Crystal record: Bi3SbSSeTe4 (Cm)

This crystal was modelled from Sb4SSeTe4 (Cm; itself made from Sb2SeTe2 by substitution) by replacing 75% of the Sb by Bi in an ordered pattern.

How was it computed?
Our DFT code relaxed the cell in r2SCAN+D3(BJ), with our DFT code's soft PAW datasets, plane waves to 500 eV, Gaussian smearing of 0.02 eV. That geometry also served for the hybrid HSE06+D3(BJ) (VASP). A copy was also relaxed with rVV10 (our DFT code).

Computing times, on virtual CPUs of a shared AMD EPYC server
Method | k-points | One run
r2SCAN+D3(BJ) (our DFT code) | 5×3×5 | 1.9 min on 1 CPU
rVV10 (our DFT code) | 5×3×5 | 96 s on 1 CPU
mTASK (VASP) | 5×3×5 | not given
HSE06+D3(BJ) (VASP) | 3×2×3 | not given
One run is the wall time to compute the 10-atom cell from scratch, at fixed geometry with those k-points, plus any analysis of its bands, orbitals and charges, which differs between methods.

Spin-orbit coupling is left out of the properties listed below, though the crystal holds Bi, Sb and Te. The formation energy's elemental references include the S8 molecule.

Where are the atoms?
data_Bi3SbSSeTe4
_symmetry_space_group_name_H-M 'Cm'
_symmetry_Int_Tables_number 8
_cell_length_a 20.387
_cell_length_b 4.252
_cell_length_c 7.381
_cell_angle_alpha 90
_cell_angle_beta 96.71
_cell_angle_gamma 90
loop_
_atom_site_label
_atom_site_fract_x
_atom_site_fract_y
_atom_site_fract_z
S1 0.8318 0 0.6253
Se1 0.3221 0 0.0956
Bi1 0.5977 0 0.198
Bi2 0.8943 0 0.302
Bi3 0.1009 0 0.6983
Sb1 0.3932 0 0.7973
Te1 0.187 0 0.3935
Te2 0.4941 0 0.4987
Te3 0.6867 0 0.894
Te4 0.9923 0 0.9973

What is known of its stability?
At 0 K, r2SCAN+D3(BJ) finds it unstable, with imaginary vibration at the zone centre (down to 50i cm⁻¹).

What does the calculation predict?
Property | r2SCAN+D3(BJ) | HSE06+D3(BJ) | rVV10
Band gap (eV) | 0.94 | 1.13 | 0.42
Formation energy (eV/atom) | −0.263 | n/a | −0.237
Volume per atom (Å³) | 31.77 | n/a | 32.87
Harmonic-mean electron mass (m_e) | 0.259 | n/a | 0.150

In r2SCAN+D3(BJ) the gap is direct.